HfTi3Ni2Si4 (Amm2)

HfTi3Ni2Si4 was modelled from Ti2IrSi2 (P4/mbm) by replacing Ir by Ni, then replacing 25% of the Ti by Hf in an ordered pattern.

r2SCAN: meta-GGA DFT (our DFT code), gave the structure
HISS: hybrid DFT (our DFT code), relaxed for itself
PBEsol: plane-wave DFT (our DFT code), relaxed for itself
MACE-MPA-0: machine-learned potential, relaxed for itself

Computing times, on virtual CPUs of a shared AMD EPYC server
Method | k-points | One run
r2SCAN (our DFT code) | 5×5×8 | 59 s on 1 CPU
PBEsol (our DFT code) | 5×5×8 | 52 s on 1 CPU
MS-B86bl (VASP) | 5×5×8 | not given
SCAN (GPAW) | 5×5×8 | not given
HISS (our DFT code) | 5×5×8 | 1.9 min on 4 CPUs
MACE-MPA-0 | n/a | under 1 s on 1 CPU
One run is the wall time to compute the 10-atom cell from scratch, at fixed geometry with those k-points, plus any analysis of its bands, orbitals and charges, which differs between methods.

The properties listed below are for a state with no moment on Ni. HISS tends to make a metal's bands too wide and its moments too large, so a GGA is often nearer to measurement. HISS is a doubly range-separated hybrid on PBE, with exact exchange only at middle range. The density of states is a broadened average over interpolated bands, and can be 20% or more from the value at the Fermi level itself.

The crystal is orthorhombic, Amm2 (No. 38), with a = 3.921 Å, b = 8.406 Å, c = 8.607 Å. Its sites are Si 2b (1/2, 0, 0.873), 2b (1/2, 0, 0.142), 4e (1/2, 0.141, 0.493); Hf 2a (0, 0, 0.670); Ti 2a (0, 0, 0.329), 4d (0, 0.167, 0.003); Ni 4e (1/2, 0.253, 0.248).

Formation energy (eV/atom): r2SCAN gives −0.772, PBEsol gives −0.823, MACE-MPA-0 gives −0.747
Volume per atom (Å³): r2SCAN gives 14.19, HISS gives 13.92, PBEsol gives 14.01, MACE-MPA-0 gives 14.28
Bulk modulus (GPa): r2SCAN gives 170, PBEsol gives 172, MACE-MPA-0 gives 162
Density of states within 0.4 eV of E_F (states/eV per atom): r2SCAN gives 0.49, HISS gives 0.31, PBEsol gives 0.54
Shear modulus (GPa): r2SCAN gives 108, PBEsol gives 107, MACE-MPA-0 gives 86
Debye temperature from elasticity (K): r2SCAN gives 558, PBEsol gives 554, MACE-MPA-0 gives 501

It has no band gap in r2SCAN. It has none in HISS either.

At 0 K, PBEsol finds no imaginary vibration at the zone centre.